Relaxed structures: Zn

In pure Zn, every Zn atom was replaced by Mg or Cd. Each began in the structure of Zn, and the atoms and the lattice relaxed within its symmetry.

Zn (P63/mmc), relaxed in PBE (Quantum ESPRESSO):
{"group": "P6_3/mmc", "cell": {"a": 2.682, "c": 4.769}, "sites": [["Zn", "2c", "1/3", "2/3", 0.25]]}
